Relaxed structures: SrTiO3

In SrTiO3, every Ti atom was replaced by Zr, Sn or Hf. Each began in the structure of SrTiO3, and the atoms and the lattice relaxed within its symmetry.

SrHfO3 (P4mm), unstable to distortion according to a learned potential, relaxed in PBEsol (Quantum ESPRESSO):
{"group": "P4mm", "cell": {"a": 4.102, "c": 4.125}, "sites": [["Hf", "1a", 0, 0, 0.0787], ["O", "1a", 0, 0, 0.5685], ["O", "2c", 0, 0.5, 0.05], ["Sr", "1b", 0.5, 0.5, 0.6129]]}

SrSnO3 (P4/mmm), held on the lattice of SrTiO3, relaxed in PBEsol (Quantum ESPRESSO):
{"group": "P4/mmm", "cell": {"a": 3.89, "c": 3.901}, "sites": [["O", "1b", 0, 0, 0.5], ["O", "2f", 0, 0.5, 0], ["Sn", "1a", 0, 0, 0], ["Sr", "1d", 0.5, 0.5, 0.5]]}
